Crystal record: Mo2CGe (R3m)

This crystal was derived from V2CGe (R3m) by replacing V by Mo.

How was it computed?
The geometry is from r2SCAN (our DFT code, 500 eV cutoff) under symmetry constraints. Values from PBEsol (our DFT code) follow a separate relaxation.

Computing times, on virtual CPUs of a shared Intel Xeon server
Method | k-points | One run
r2SCAN (our DFT code) | 15×15×15 | 3.7 min on 1 CPU
PBEsol (our DFT code) | 15×15×15 | 2.2 min on 1 CPU
MS-B86bl (VASP) | 15×15×15 | not given
r2SCAN+SOC (our DFT code) | 15×15×15 | 3.1 min on 4 CPUs
HSE06 (our DFT code) | 12×12×12 | 96 s on 8 CPUs
HSE12 (our DFT code) | 12×12×12 | 2.6 min on 8 CPUs
One run is the wall time to compute the 4-atom cell from scratch, at fixed geometry with those k-points, plus any analysis of its bands, orbitals and charges, which differs between methods.

The formation energy's elemental references include diamond-cubic C. The plasma energy is the unscreened one, from the bands' slopes on the Fermi surface, which was sampled on a fine grid of its own, and not on the k-mesh. It is not the plasmon's energy, which is shifted by transitions between bands. Among metals that have been measured, Drude fits to optical data mostly come within 10% of such values for simple and noble metals. They are up to about 40% lower for transition metals and their compounds, and lower still for strongly correlated ones. The mean over directions is a root mean square. The resistivity is only the part that phonons cause in a perfect, ordered crystal, by the Boltzmann equation with harmonic phonons and no thermal expansion. In tests, half of 74 compounds measured 1.1 to 2 times r2SCAN's value, or 1.2 to 2.1 times PBEsol's, in part from their defects. A quarter measured more, carbides often several times as much, and a few about a third less than was computed. With a mean free path under about 3 nm a real metal's resistivity begins to saturate. That is left out, and may be why PBEsol puts titanium's and vanadium's about 25% high. Vanadium's is 60% high in r2SCAN, which makes its coupling too strong. The mean over directions is the inverse of the mean conductivity, and is near a polycrystal's value.

What does the calculation predict?
Method | Formation energy (eV/atom) | Volume per atom (Å³) | Resistivity from phonons at 300 K (mean over directions), in μΩ cm | Drude plasma energy (mean over directions), in eV
r2SCAN | −0.039 | 13.21 | 66.5 | 5.33
PBEsol | −0.124 | 12.97 | 41.6 | 5.35

It has no band gap in r2SCAN, and the states at the Fermi level are mainly Mo d. It has none in HSE06 or HSE12 either.

What is known of its stability?
At 0 K, r2SCAN finds no imaginary vibration in a supercell of 500 atoms.

Where are the atoms?
The crystal is trigonal (R3m). Its primitive cell in JSON:
{"lattice_angstrom": [[1.5532, 2.6903, 0.0], [-1.5532, 2.6903, 0.0], [0.0, -1.7935, 6.3203]], "species": ["C", "Mo", "Mo", "Ge"], "fractional": [[0.3918, 0.3918, 0.1753], [0.9982, 0.9982, 0.9947], [0.7861, 0.7861, 0.3584], [0.5593, 0.5593, 0.678]]}